Trigonal Pb5C4Ge from first principles

This crystal was built from Si5C4Ge (P3m1; itself made from SiC by substitution) by replacing Si by Pb.

How was it computed?
rVV10: plane-wave DFT (VASP), gave the structure
r2SCAN+rVV10: meta-GGA DFT (our DFT code), relaxed for itself

Computing times, on virtual CPUs of a shared Intel Xeon (Granite Rapids) server
Method | k-points | One run
rVV10 (VASP) | 10×10×2 | not given
r2SCAN+rVV10 (our DFT code) | 10×10×2 | 62 s on 1 CPU
One run is the wall time to compute the 10-atom cell from scratch, at fixed geometry with those k-points, plus any analysis of its bands, orbitals and charges, which differs between methods.

A machine-learned potential finds that this structure, once disturbed, distorts and gains at least 40 meV per atom. The density of states is a broadened average over interpolated bands, and can be 20% or more from the value at the Fermi level itself. The formation energy's elemental references include diamond-cubic C. The geometry comes from the rVV10 functional, which tends to make lattice constants too large, by up to about 3%.

Where are the atoms?
The crystal is trigonal (P3m1). Its primitive cell in POSCAR format:
Pb5C4Ge
1.0
3.8978 0 0
-1.9489 3.3756 0
0 0 16.9479
C Pb Ge
4 5 1
Direct
0 0 0.958
0.6667 0.3333 0.325
0.3333 0.6667 0.1409
0.3333 0.6667 0.7734
0 0 0.3689
0 0 0.8194
0.3333 0.6667 0.0025
0.6667 0.3333 0.185
0.3333 0.6667 0.6359
0 0 0.5409

What does the calculation predict?
Method | Formation energy (eV/atom) | Volume per atom (Å³) | Density of states at E_F (states/eV per atom)
rVV10 | 1.272 | 22.30 | 0.26
r2SCAN+rVV10 | 1.244 | 20.74 | 0.21

It has no band gap in rVV10.

What is known of its stability?
In rVV10 it is unstable against its elements.